Relaxed structures: TiSnPtSe6

Biaxial strain was applied to TiSnPtSe6 in the (0001) plane. Positive strain is tensile. The atoms and the rest of the lattice relaxed, so that the only stress is the imposed one.

TiSnPtSe6 (P3m1), relaxed in rVV10 (our DFT code):
{"group": "P3m1", "cell": {"a": 3.789, "c": 17.318}, "sites": [["Pt", "1a", 0, 0, 0.6717], ["Se", "1b", "1/3", "2/3", 0.0746], ["Se", "1b", "1/3", "2/3", 0.434], ["Se", "1b", "1/3", "2/3", 0.7484], ["Se", "1c", "2/3", "1/3", 0.2426], ["Se", "1c", "2/3", "1/3", 0.5945], ["Se", "1c", "2/3", "1/3", 0.9056], ["Sn", "1a", 0, 0, 0.3379], ["Ti", "1a", 0, 0, 0.9908]]}

TiSnPtSe6 (P3m1), relaxed in optB88-vdW (VASP):
{"group": "P3m1", "cell": {"a": 3.757, "c": 17.403}, "sites": [["Pt", "1a", 0, 0, 0.6726], ["Se", "1b", "1/3", "2/3", 0.0735], ["Se", "1b", "1/3", "2/3", 0.4326], ["Se", "1b", "1/3", "2/3", 0.7485], ["Se", "1c", "2/3", "1/3", 0.2431], ["Se", "1c", "2/3", "1/3", 0.5962], ["Se", "1c", "2/3", "1/3", 0.9058], ["Sn", "1a", 0, 0, 0.3375], ["Ti", "1a", 0, 0, 0.9903]]}

TiSnPtSe6 (P3m1), relaxed in r2SCAN+rVV10 (VASP):
{"group": "P3m1", "cell": {"a": 3.711, "c": 17.724}, "sites": [["Pt", "1a", 0, 0, 0.6722], ["Se", "1b", "1/3", "2/3", 0.0727], ["Se", "1b", "1/3", "2/3", 0.4286], ["Se", "1b", "1/3", "2/3", 0.746], ["Se", "1c", "2/3", "1/3", 0.2461], ["Se", "1c", "2/3", "1/3", 0.5981], ["Se", "1c", "2/3", "1/3", 0.9084], ["Sn", "1a", 0, 0, 0.3373], ["Ti", "1a", 0, 0, 0.9906]]}

TiSnPtSe6 (P3m1), relaxed in SCAN+rVV10 (VASP):
{"group": "P3m1", "cell": {"a": 3.7, "c": 17.767}, "sites": [["Pt", "1a", 0, 0, 0.6719], ["Se", "1b", "1/3", "2/3", 0.0739], ["Se", "1b", "1/3", "2/3", 0.4276], ["Se", "1b", "1/3", "2/3", 0.7443], ["Se", "1c", "2/3", "1/3", 0.2451], ["Se", "1c", "2/3", "1/3", 0.5993], ["Se", "1c", "2/3", "1/3", 0.9098], ["Sn", "1a", 0, 0, 0.3361], ["Ti", "1a", 0, 0, 0.992]]}

TiSnPtSe6 (P3m1), relaxed in HSE06+D3(BJ) (our DFT code):
{"group": "P3m1", "cell": {"a": 3.661, "c": 16.836}, "sites": [["Pt", "1a", 0, 0, 0.6716], ["Se", "1b", "1/3", "2/3", 0.076], ["Se", "1b", "1/3", "2/3", 0.4339], ["Se", "1b", "1/3", "2/3", 0.7487], ["Se", "1c", "2/3", "1/3", 0.2432], ["Se", "1c", "2/3", "1/3", 0.5943], ["Se", "1c", "2/3", "1/3", 0.9039], ["Sn", "1a", 0, 0, 0.3384], ["Ti", "1a", 0, 0, 0.99]]}

TiSnPtSe6 (P3m1), relaxed in sX-LDA (VASP):
{"group": "P3m1", "cell": {"a": 3.66, "c": 17.446}, "sites": [["Pt", "1a", 0, 0, 0.6716], ["Se", "1b", "1/3", "2/3", 0.0726], ["Se", "1b", "1/3", "2/3", 0.4296], ["Se", "1b", "1/3", "2/3", 0.7447], ["Se", "1c", "2/3", "1/3", 0.2462], ["Se", "1c", "2/3", "1/3", 0.5984], ["Se", "1c", "2/3", "1/3", 0.9085], ["Sn", "1a", 0, 0, 0.3378], ["Ti", "1a", 0, 0, 0.9905]]}

TiSnPtSe6 (P3m1), relaxed in rev-vdW-DF2 (CP2K):
{"group": "P3m1", "cell": {"a": 3.761, "c": 17.385}, "sites": [["Pt", "1a", 0, 0, 0.6724], ["Se", "1b", "1/3", "2/3", 0.0738], ["Se", "1b", "1/3", "2/3", 0.4333], ["Se", "1b", "1/3", "2/3", 0.7483], ["Se", "1c", "2/3", "1/3", 0.2423], ["Se", "1c", "2/3", "1/3", 0.5962], ["Se", "1c", "2/3", "1/3", 0.9058], ["Sn", "1a", 0, 0, 0.3375], ["Ti", "1a", 0, 0, 0.9905]]}

TiSnPtSe6 (P3m1), +1.2% biaxial strain in the (0001) plane, relaxed in r2SCAN+D3(BJ) (our DFT code):
{"group": "P3m1", "cell": {"a": 3.749, "c": 17.371}, "sites": [["Pt", "1a", 0, 0, 0.6723], ["Se", "1b", "1/3", "2/3", 0.0723], ["Se", "1b", "1/3", "2/3", 0.43], ["Se", "1b", "1/3", "2/3", 0.7461], ["Se", "1c", "2/3", "1/3", 0.2459], ["Se", "1c", "2/3", "1/3", 0.5982], ["Se", "1c", "2/3", "1/3", 0.9073], ["Sn", "1a", 0, 0, 0.3378], ["Ti", "1a", 0, 0, 0.9901]]}

TiSnPtSe6 (P3m1), +1.2% biaxial strain in the (0001) plane, relaxed in rVV10 (our DFT code):
{"group": "P3m1", "cell": {"a": 3.835, "c": 17.09}, "sites": [["Pt", "1a", 0, 0, 0.671], ["Se", "1b", "1/3", "2/3", 0.0741], ["Se", "1b", "1/3", "2/3", 0.4355], ["Se", "1b", "1/3", "2/3", 0.7474], ["Se", "1c", "2/3", "1/3", 0.2431], ["Se", "1c", "2/3", "1/3", 0.5942], ["Se", "1c", "2/3", "1/3", 0.9052], ["Sn", "1a", 0, 0, 0.3389], ["Ti", "1a", 0, 0, 0.9906]]}

TiSnPtSe6 (P3m1), +1.2% biaxial strain in the (0001) plane, relaxed in optB88-vdW (VASP):
{"group": "P3m1", "cell": {"a": 3.802, "c": 17.164}, "sites": [["Pt", "1a", 0, 0, 0.6718], ["Se", "1b", "1/3", "2/3", 0.073], ["Se", "1b", "1/3", "2/3", 0.4342], ["Se", "1b", "1/3", "2/3", 0.7475], ["Se", "1c", "2/3", "1/3", 0.2437], ["Se", "1c", "2/3", "1/3", 0.5958], ["Se", "1c", "2/3", "1/3", 0.9052], ["Sn", "1a", 0, 0, 0.3386], ["Ti", "1a", 0, 0, 0.99]]}

TiSnPtSe6 (P3m1), +1.2% biaxial strain in the (0001) plane, relaxed in SCAN+rVV10 (VASP):
{"group": "P3m1", "cell": {"a": 3.745, "c": 17.553}, "sites": [["Pt", "1a", 0, 0, 0.672], ["Se", "1b", "1/3", "2/3", 0.0713], ["Se", "1b", "1/3", "2/3", 0.4302], ["Se", "1b", "1/3", "2/3", 0.7439], ["Se", "1c", "2/3", "1/3", 0.247], ["Se", "1c", "2/3", "1/3", 0.5999], ["Se", "1c", "2/3", "1/3", 0.9075], ["Sn", "1a", 0, 0, 0.3385], ["Ti", "1a", 0, 0, 0.9896]]}

TiSnPtSe6 (P3m1), +1.2% biaxial strain in the (0001) plane, relaxed in HSE06+D3(BJ) (our DFT code):
{"group": "P3m1", "cell": {"a": 3.705, "c": 16.609}, "sites": [["Pt", "1a", 0, 0, 0.6711], ["Se", "1b", "1/3", "2/3", 0.0755], ["Se", "1b", "1/3", "2/3", 0.4353], ["Se", "1b", "1/3", "2/3", 0.7477], ["Se", "1c", "2/3", "1/3", 0.2439], ["Se", "1c", "2/3", "1/3", 0.5943], ["Se", "1c", "2/3", "1/3", 0.9032], ["Sn", "1a", 0, 0, 0.3394], ["Ti", "1a", 0, 0, 0.9896]]}

TiSnPtSe6 (P3m1), +1.2% biaxial strain in the (0001) plane, relaxed in rev-vdW-DF2 (CP2K):
{"group": "P3m1", "cell": {"a": 3.806, "c": 17.143}, "sites": [["Pt", "1a", 0, 0, 0.6718], ["Se", "1b", "1/3", "2/3", 0.0734], ["Se", "1b", "1/3", "2/3", 0.4348], ["Se", "1b", "1/3", "2/3", 0.7474], ["Se", "1c", "2/3", "1/3", 0.2426], ["Se", "1c", "2/3", "1/3", 0.5959], ["Se", "1c", "2/3", "1/3", 0.9054], ["Sn", "1a", 0, 0, 0.3384], ["Ti", "1a", 0, 0, 0.9903]]}

TiSnPtSe6 (P3m1), +2.4% biaxial strain in the (0001) plane, relaxed in r2SCAN+D3(BJ) (our DFT code):
{"group": "P3m1", "cell": {"a": 3.793, "c": 17.125}, "sites": [["Pt", "1a", 0, 0, 0.6718], ["Se", "1b", "1/3", "2/3", 0.0718], ["Se", "1b", "1/3", "2/3", 0.4316], ["Se", "1b", "1/3", "2/3", 0.7453], ["Se", "1c", "2/3", "1/3", 0.2464], ["Se", "1c", "2/3", "1/3", 0.598], ["Se", "1c", "2/3", "1/3", 0.9067], ["Sn", "1a", 0, 0, 0.3388], ["Ti", "1a", 0, 0, 0.9897]]}

TiSnPtSe6 (P3m1), +2.4% biaxial strain in the (0001) plane, relaxed in rVV10 (our DFT code):
{"group": "P3m1", "cell": {"a": 3.88, "c": 16.862}, "sites": [["Pt", "1a", 0, 0, 0.6703], ["Se", "1b", "1/3", "2/3", 0.0736], ["Se", "1b", "1/3", "2/3", 0.4371], ["Se", "1b", "1/3", "2/3", 0.7464], ["Se", "1c", "2/3", "1/3", 0.2437], ["Se", "1c", "2/3", "1/3", 0.5939], ["Se", "1c", "2/3", "1/3", 0.9048], ["Sn", "1a", 0, 0, 0.3399], ["Ti", "1a", 0, 0, 0.9903]]}

TiSnPtSe6 (P3m1), +2.4% biaxial strain in the (0001) plane, relaxed in optB88-vdW (VASP):
{"group": "P3m1", "cell": {"a": 3.847, "c": 16.925}, "sites": [["Pt", "1a", 0, 0, 0.671], ["Se", "1b", "1/3", "2/3", 0.0726], ["Se", "1b", "1/3", "2/3", 0.436], ["Se", "1b", "1/3", "2/3", 0.7464], ["Se", "1c", "2/3", "1/3", 0.2444], ["Se", "1c", "2/3", "1/3", 0.5954], ["Se", "1c", "2/3", "1/3", 0.9048], ["Sn", "1a", 0, 0, 0.3398], ["Ti", "1a", 0, 0, 0.9897]]}

TiSnPtSe6 (P3m1), +2.4% biaxial strain in the (0001) plane, relaxed in SCAN+rVV10 (VASP):
{"group": "P3m1", "cell": {"a": 3.789, "c": 17.212}, "sites": [["Pt", "1a", 0, 0, 0.6715], ["Se", "1b", "1/3", "2/3", 0.0713], ["Se", "1b", "1/3", "2/3", 0.4322], ["Se", "1b", "1/3", "2/3", 0.7435], ["Se", "1c", "2/3", "1/3", 0.2471], ["Se", "1c", "2/3", "1/3", 0.5993], ["Se", "1c", "2/3", "1/3", 0.9065], ["Sn", "1a", 0, 0, 0.3394], ["Ti", "1a", 0, 0, 0.9892]]}

TiSnPtSe6 (P3m1), +2.4% biaxial strain in the (0001) plane, relaxed in HSE06+D3(BJ) (our DFT code):
{"group": "P3m1", "cell": {"a": 3.749, "c": 16.381}, "sites": [["Pt", "1a", 0, 0, 0.6704], ["Se", "1b", "1/3", "2/3", 0.075], ["Se", "1b", "1/3", "2/3", 0.4369], ["Se", "1b", "1/3", "2/3", 0.7467], ["Se", "1c", "2/3", "1/3", 0.2446], ["Se", "1c", "2/3", "1/3", 0.594], ["Se", "1c", "2/3", "1/3", 0.9027], ["Sn", "1a", 0, 0, 0.3406], ["Ti", "1a", 0, 0, 0.9892]]}

TiSnPtSe6 (P3m1), +2.4% biaxial strain in the (0001) plane, relaxed in rev-vdW-DF2 (CP2K):
{"group": "P3m1", "cell": {"a": 3.851, "c": 16.9}, "sites": [["Pt", "1a", 0, 0, 0.671], ["Se", "1b", "1/3", "2/3", 0.0728], ["Se", "1b", "1/3", "2/3", 0.4369], ["Se", "1b", "1/3", "2/3", 0.7463], ["Se", "1c", "2/3", "1/3", 0.2434], ["Se", "1c", "2/3", "1/3", 0.5954], ["Se", "1c", "2/3", "1/3", 0.9047], ["Sn", "1a", 0, 0, 0.3397], ["Ti", "1a", 0, 0, 0.9897]]}

TiSnPtSe6 (P3m1), +3.6% biaxial strain in the (0001) plane, relaxed in r2SCAN+D3(BJ) (our DFT code):
{"group": "P3m1", "cell": {"a": 3.838, "c": 16.881}, "sites": [["Pt", "1a", 0, 0, 0.6711], ["Se", "1b", "1/3", "2/3", 0.0712], ["Se", "1b", "1/3", "2/3", 0.4332], ["Se", "1b", "1/3", "2/3", 0.7444], ["Se", "1c", "2/3", "1/3", 0.2471], ["Se", "1c", "2/3", "1/3", 0.5977], ["Se", "1c", "2/3", "1/3", 0.9062], ["Sn", "1a", 0, 0, 0.3399], ["Ti", "1a", 0, 0, 0.9893]]}

TiSnPtSe6 (P3m1), +3.6% biaxial strain in the (0001) plane, relaxed in rVV10 (our DFT code):
{"group": "P3m1", "cell": {"a": 3.926, "c": 16.633}, "sites": [["Pt", "1a", 0, 0, 0.6695], ["Se", "1b", "1/3", "2/3", 0.0731], ["Se", "1b", "1/3", "2/3", 0.4387], ["Se", "1b", "1/3", "2/3", 0.7453], ["Se", "1c", "2/3", "1/3", 0.2443], ["Se", "1c", "2/3", "1/3", 0.5935], ["Se", "1c", "2/3", "1/3", 0.9045], ["Sn", "1a", 0, 0, 0.341], ["Ti", "1a", 0, 0, 0.9901]]}

TiSnPtSe6 (P3m1), +3.6% biaxial strain in the (0001) plane, relaxed in optB88-vdW (VASP):
{"group": "P3m1", "cell": {"a": 3.892, "c": 16.683}, "sites": [["Pt", "1a", 0, 0, 0.67], ["Se", "1b", "1/3", "2/3", 0.072], ["Se", "1b", "1/3", "2/3", 0.438], ["Se", "1b", "1/3", "2/3", 0.7451], ["Se", "1c", "2/3", "1/3", 0.2453], ["Se", "1c", "2/3", "1/3", 0.5947], ["Se", "1c", "2/3", "1/3", 0.9043], ["Sn", "1a", 0, 0, 0.3412], ["Ti", "1a", 0, 0, 0.9894]]}

TiSnPtSe6 (P3m1), +3.6% biaxial strain in the (0001) plane, relaxed in r2SCAN+rVV10 (VASP):
{"group": "P3m1", "cell": {"a": 3.845, "c": 16.933}, "sites": [["Pt", "1a", 0, 0, 0.6707], ["Se", "1b", "1/3", "2/3", 0.0712], ["Se", "1b", "1/3", "2/3", 0.4335], ["Se", "1b", "1/3", "2/3", 0.7439], ["Se", "1c", "2/3", "1/3", 0.2475], ["Se", "1c", "2/3", "1/3", 0.5974], ["Se", "1c", "2/3", "1/3", 0.9062], ["Sn", "1a", 0, 0, 0.3403], ["Ti", "1a", 0, 0, 0.9893]]}

TiSnPtSe6 (P3m1), +3.6% biaxial strain in the (0001) plane, relaxed in SCAN+rVV10 (VASP):
{"group": "P3m1", "cell": {"a": 3.834, "c": 16.94}, "sites": [["Pt", "1a", 0, 0, 0.6703], ["Se", "1b", "1/3", "2/3", 0.0717], ["Se", "1b", "1/3", "2/3", 0.4336], ["Se", "1b", "1/3", "2/3", 0.7422], ["Se", "1c", "2/3", "1/3", 0.2473], ["Se", "1c", "2/3", "1/3", 0.5984], ["Se", "1c", "2/3", "1/3", 0.9066], ["Sn", "1a", 0, 0, 0.3401], ["Ti", "1a", 0, 0, 0.9898]]}

TiSnPtSe6 (P3m1), +3.6% biaxial strain in the (0001) plane, relaxed in HSE06+D3(BJ) (our DFT code):
{"group": "P3m1", "cell": {"a": 3.793, "c": 16.153}, "sites": [["Pt", "1a", 0, 0, 0.6696], ["Se", "1b", "1/3", "2/3", 0.0744], ["Se", "1b", "1/3", "2/3", 0.4385], ["Se", "1b", "1/3", "2/3", 0.7456], ["Se", "1c", "2/3", "1/3", 0.2455], ["Se", "1c", "2/3", "1/3", 0.5937], ["Se", "1c", "2/3", "1/3", 0.9022], ["Sn", "1a", 0, 0, 0.3418], ["Ti", "1a", 0, 0, 0.9888]]}

TiSnPtSe6 (P3m1), +3.6% biaxial strain in the (0001) plane, relaxed in rev-vdW-DF2 (CP2K):
{"group": "P3m1", "cell": {"a": 3.896, "c": 16.658}, "sites": [["Pt", "1a", 0, 0, 0.6701], ["Se", "1b", "1/3", "2/3", 0.0722], ["Se", "1b", "1/3", "2/3", 0.4389], ["Se", "1b", "1/3", "2/3", 0.7451], ["Se", "1c", "2/3", "1/3", 0.2442], ["Se", "1c", "2/3", "1/3", 0.5948], ["Se", "1c", "2/3", "1/3", 0.9042], ["Sn", "1a", 0, 0, 0.341], ["Ti", "1a", 0, 0, 0.9894]]}

TiSnPtSe6 (P3m1), +3.6% biaxial strain in the (0001) plane, other dimensions held, relaxed in r2SCAN+D3(BJ) (our DFT code):
{"group": "P3m1", "cell": {"a": 3.838, "c": 17.614}, "sites": [["Pt", "1a", 0, 0, 0.6722], ["Se", "1b", "1/3", "2/3", 0.0679], ["Se", "1b", "1/3", "2/3", 0.4288], ["Se", "1b", "1/3", "2/3", 0.7429], ["Se", "1c", "2/3", "1/3", 0.2498], ["Se", "1c", "2/3", "1/3", 0.6015], ["Se", "1c", "2/3", "1/3", 0.9089], ["Sn", "1a", 0, 0, 0.3392], ["Ti", "1a", 0, 0, 0.9887]]}

TiSnPtSe6 (P3m1), +3.6% biaxial strain in the (0001) plane, other dimensions held, relaxed in rVV10 (our DFT code):
{"group": "P3m1", "cell": {"a": 3.926, "c": 17.319}, "sites": [["Pt", "1a", 0, 0, 0.6703], ["Se", "1b", "1/3", "2/3", 0.0695], ["Se", "1b", "1/3", "2/3", 0.4354], ["Se", "1b", "1/3", "2/3", 0.7437], ["Se", "1c", "2/3", "1/3", 0.2476], ["Se", "1c", "2/3", "1/3", 0.5968], ["Se", "1c", "2/3", "1/3", 0.9065], ["Sn", "1a", 0, 0, 0.3411], ["Ti", "1a", 0, 0, 0.9891]]}

TiSnPtSe6 (P3m1), +3.6% biaxial strain in the (0001) plane, other dimensions held, relaxed in optB88-vdW (VASP):
{"group": "P3m1", "cell": {"a": 3.892, "c": 17.405}, "sites": [["Pt", "1a", 0, 0, 0.6715], ["Se", "1b", "1/3", "2/3", 0.0681], ["Se", "1b", "1/3", "2/3", 0.4338], ["Se", "1b", "1/3", "2/3", 0.744], ["Se", "1c", "2/3", "1/3", 0.2483], ["Se", "1c", "2/3", "1/3", 0.5989], ["Se", "1c", "2/3", "1/3", 0.9064], ["Sn", "1a", 0, 0, 0.3408], ["Ti", "1a", 0, 0, 0.9882]]}

TiSnPtSe6 (P3m1), +3.6% biaxial strain in the (0001) plane, other dimensions held, relaxed in HSE06+D3(BJ) (our DFT code):
{"group": "P3m1", "cell": {"a": 3.793, "c": 16.836}, "sites": [["Pt", "1a", 0, 0, 0.6706], ["Se", "1b", "1/3", "2/3", 0.0713], ["Se", "1b", "1/3", "2/3", 0.4344], ["Se", "1b", "1/3", "2/3", 0.744], ["Se", "1c", "2/3", "1/3", 0.2482], ["Se", "1c", "2/3", "1/3", 0.5971], ["Se", "1c", "2/3", "1/3", 0.9049], ["Sn", "1a", 0, 0, 0.3412], ["Ti", "1a", 0, 0, 0.9883]]}

TiSnPtSe6 (P3m1), +3.6% biaxial strain in the (0001) plane, other dimensions held, relaxed in rev-vdW-DF2 (CP2K):
{"group": "P3m1", "cell": {"a": 3.896, "c": 17.387}, "sites": [["Pt", "1a", 0, 0, 0.6716], ["Se", "1b", "1/3", "2/3", 0.0686], ["Se", "1b", "1/3", "2/3", 0.4343], ["Se", "1b", "1/3", "2/3", 0.744], ["Se", "1c", "2/3", "1/3", 0.2469], ["Se", "1c", "2/3", "1/3", 0.599], ["Se", "1c", "2/3", "1/3", 0.9067], ["Sn", "1a", 0, 0, 0.3403], ["Ti", "1a", 0, 0, 0.9886]]}
